Relaxed structures: Ag3F8

The amount of Hg in Ag3F8 was varied, by putting it in place of one Ag atom (site 1 of 2) in cells of 44 and 22 atoms. In each cell the atoms and the lattice relaxed.

Ag3F8 (P21/c), relaxed in PBEsol (doubtful):
{"group": "P2_1/c", "cell": {"a": 4.965, "b": 11.545, "c": 7.292, "beta": 131.77}, "sites": [["Ag", "2a", 0, 0, 0], ["Ag", "4e", 0.2745, 0.1922, 0.5191], ["F", "4e", 0.0414, 0.6015, 0.2868], ["F", "4e", 0.0762, 0.1637, 0.8392], ["F", "4e", 0.4376, 0.7184, 0.1824], ["F", "4e", 0.4695, 0.0449, 0.6991]]}

Ag3F8 (P21/c), relaxed in r2SCAN:
{"group": "P2_1/c", "cell": {"a": 4.875, "b": 11.341, "c": 7.008, "beta": 129.3}, "sites": [["Ag", "2a", 0, 0, 0], ["Ag", "4e", 0.2467, 0.1887, 0.5099], ["F", "4e", 0.0546, 0.7163, 0.7836], ["F", "4e", 0.0782, 0.0399, 0.3235], ["F", "4e", 0.4196, 0.1666, 0.1969], ["F", "4e", 0.4619, 0.5952, 0.6846]]}

Ag3F8 (P21/c), relaxed in HSE06:
{"group": "P2_1/c", "cell": {"a": 5.244, "b": 11.756, "c": 7.465, "beta": 132.35}, "sites": [["Ag", "2a", 0, 0, 0], ["Ag", "4e", 0.2895, 0.1914, 0.5194], ["F", "4e", 0.0066, 0.6004, 0.2768], ["F", "4e", 0.0849, 0.1723, 0.8367], ["F", "4e", 0.4392, 0.7199, 0.1948], ["F", "4e", 0.4992, 0.0514, 0.7075]]}

Hg substituting for Ag (site 1 of 2) in Ag3F8 (P21/c), 8.33% Hg, relaxed in PBEsol:
{"group": "P-1", "cell": {"a": 7.308, "b": 7.573, "c": 12.345, "alpha": 107.24, "beta": 103.21, "gamma": 94.76}, "sites": [["Ag", "1e", 0.5, 0.5, 0], ["Ag", "2i", 0.0317, 0.0285, 0.302], ["Ag", "2i", 0.0348, 0.5158, 0.8144], ["Ag", "2i", 0.2502, 0.7515, 0.5014], ["Ag", "2i", 0.4698, 0.4667, 0.6933], ["Ag", "2i", 0.4751, 0.9717, 0.1835], ["F", "2i", 0.0013, 0.8017, 0.5514], ["F", "2i", 0.0638, 0.8613, 0.1565], ["F", "2i", 0.0959, 0.304, 0.0973], ["F", "2i", 0.1385, 0.8645, 0.7956], ["F", "2i", 0.1388, 0.4916, 0.3308], ["F", "2i", 0.1475, 0.3251, 0.724], ["F", "2i", 0.2105, 0.5293, 0.9639], ["F", "2i", 0.2162, 0.9255, 0.3988], ["F", "2i", 0.281, 0.5736, 0.602], ["F", "2i", 0.3122, 0.9688, 0.0353], ["F", "2i", 0.3562, 0.0196, 0.6695], ["F", "2i", 0.3603, 0.1635, 0.2716], ["F", "2i", 0.3623, 0.6479, 0.2143], ["F", "2i", 0.4023, 0.22, 0.9068], ["F", "2i", 0.4388, 0.6308, 0.8377], ["F", "2i", 0.4976, 0.2995, 0.5446], ["Hg", "1a", 0, 0, 0]]}

Hg substituting for Ag (site 1 of 2) in Ag3F8 (P21/c), 8.33% Hg, relaxed in r2SCAN:
{"group": "P-1", "cell": {"a": 7.005, "b": 7.732, "c": 12.17, "alpha": 106.87, "beta": 103.06, "gamma": 95.87}, "sites": [["Ag", "1e", 0.5, 0.5, 0], ["Ag", "2i", 0.0122, 0.5222, 0.8157], ["Ag", "2i", 0.051, 0.0293, 0.3071], ["Ag", "2i", 0.2507, 0.7511, 0.5019], ["Ag", "2i", 0.4518, 0.4665, 0.6889], ["Ag", "2i", 0.4955, 0.967, 0.183], ["F", "2i", 0.0153, 0.1946, 0.4551], ["F", "2i", 0.0826, 0.8647, 0.1604], ["F", "2i", 0.1166, 0.2969, 0.095], ["F", "2i", 0.1182, 0.3306, 0.7213], ["F", "2i", 0.1261, 0.8685, 0.794], ["F", "2i", 0.1604, 0.4726, 0.3305], ["F", "2i", 0.1939, 0.5301, 0.9663], ["F", "2i", 0.2438, 0.929, 0.4049], ["F", "2i", 0.2535, 0.5694, 0.5965], ["F", "2i", 0.3259, 0.9703, 0.0344], ["F", "2i", 0.3337, 0.0373, 0.6703], ["F", "2i", 0.3728, 0.643, 0.2159], ["F", "2i", 0.3861, 0.2245, 0.91], ["F", "2i", 0.3902, 0.1602, 0.2772], ["F", "2i", 0.4212, 0.628, 0.8345], ["F", "2i", 0.4808, 0.304, 0.5381], ["Hg", "1a", 0, 0, 0]]}

Hg substituting for Ag (site 1 of 2) in Ag3F8 (P21/c), 8.33% Hg, relaxed in HSE06:
{"group": "P-1", "cell": {"a": 7.545, "b": 7.825, "c": 12.702, "alpha": 105.87, "beta": 105.72, "gamma": 93.16}, "sites": [["Ag", "1e", 0.5, 0.5, 0], ["Ag", "2i", 0.0324, 0.0119, 0.3039], ["Ag", "2i", 0.0334, 0.5384, 0.8141], ["Ag", "2i", 0.2469, 0.7488, 0.5001], ["Ag", "2i", 0.4666, 0.4842, 0.6913], ["Ag", "2i", 0.4823, 0.9469, 0.1876], ["F", "2i", 0.0242, 0.7021, 0.9554], ["F", "2i", 0.0392, 0.3731, 0.6754], ["F", "2i", 0.0758, 0.8051, 0.6052], ["F", "2i", 0.1143, 0.9533, 0.8366], ["F", "2i", 0.1409, 0.839, 0.2141], ["F", "2i", 0.1574, 0.3648, 0.2717], ["F", "2i", 0.1813, 0.9715, 0.4436], ["F", "2i", 0.2268, 0.4325, 0.905], ["F", "2i", 0.3027, 0.0579, 0.0989], ["F", "2i", 0.3117, 0.5206, 0.5516], ["F", "2i", 0.3296, 0.1491, 0.7243], ["F", "2i", 0.3577, 0.6542, 0.782], ["F", "2i", 0.3831, 0.5513, 0.1723], ["F", "2i", 0.4283, 0.701, 0.4005], ["F", "2i", 0.4773, 0.1186, 0.3242], ["F", "2i", 0.4822, 0.7708, 0.0438], ["Hg", "1a", 0, 0, 0]]}

Hg substituting for Ag (site 1 of 2) in Ag3F8 (P21/c), 16.7% Hg, relaxed in PBEsol (doubtful):
{"group": "P-1", "cell": {"a": 5.151, "b": 5.484, "c": 11.267, "alpha": 94.34, "beta": 92.59, "gamma": 94.12}, "sites": [["Ag", "1h", 0.5, 0.5, 0.5], ["Ag", "2i", 0.2294, 0.9957, 0.3013], ["Ag", "2i", 0.2863, 0.5055, 0.8197], ["F", "2i", 0.1683, 0.258, 0.2008], ["F", "2i", 0.2236, 0.7864, 0.1557], ["F", "2i", 0.2314, 0.2112, 0.4496], ["F", "2i", 0.2439, 0.3555, 0.9679], ["F", "2i", 0.2507, 0.1933, 0.7299], ["F", "2i", 0.27, 0.7207, 0.3988], ["F", "2i", 0.3287, 0.8244, 0.908], ["F", "2i", 0.3303, 0.6596, 0.6723], ["Hg", "1a", 0, 0, 0]]}

Hg substituting for Ag (site 1 of 2) in Ag3F8 (P21/c), 16.7% Hg, relaxed in r2SCAN:
{"group": "P-1", "cell": {"a": 4.998, "b": 5.48, "c": 11.222, "alpha": 92.41, "beta": 92.51, "gamma": 95.7}, "sites": [["Ag", "1h", 0.5, 0.5, 0.5], ["Ag", "2i", 0.2242, 0.9809, 0.3062], ["Ag", "2i", 0.2945, 0.5255, 0.8183], ["F", "2i", 0.1784, 0.2546, 0.2065], ["F", "2i", 0.2115, 0.7813, 0.1597], ["F", "2i", 0.2388, 0.1845, 0.4556], ["F", "2i", 0.2397, 0.69, 0.4019], ["F", "2i", 0.257, 0.3618, 0.9669], ["F", "2i", 0.2694, 0.2209, 0.7252], ["F", "2i", 0.3194, 0.6941, 0.6713], ["F", "2i", 0.3344, 0.8402, 0.9069], ["Hg", "1a", 0, 0, 0]]}

Hg substituting for Ag (site 1 of 2) in Ag3F8 (P21/c), 16.7% Hg, relaxed in HSE06:
{"group": "P-1", "cell": {"a": 5.322, "b": 5.565, "c": 11.437, "alpha": 91.83, "beta": 93.15, "gamma": 93.89}, "sites": [["Ag", "1h", 0.5, 0.5, 0.5], ["Ag", "2i", 0.2419, 0.9929, 0.3056], ["Ag", "2i", 0.2724, 0.5102, 0.818], ["F", "2i", 0.192, 0.2577, 0.2091], ["F", "2i", 0.2188, 0.7987, 0.165], ["F", "2i", 0.2377, 0.3432, 0.9613], ["F", "2i", 0.2519, 0.2179, 0.7282], ["F", "2i", 0.2637, 0.1991, 0.4476], ["F", "2i", 0.2725, 0.7107, 0.401], ["F", "2i", 0.2981, 0.8111, 0.9073], ["F", "2i", 0.3086, 0.6781, 0.6772], ["Hg", "1a", 0, 0, 0]]}
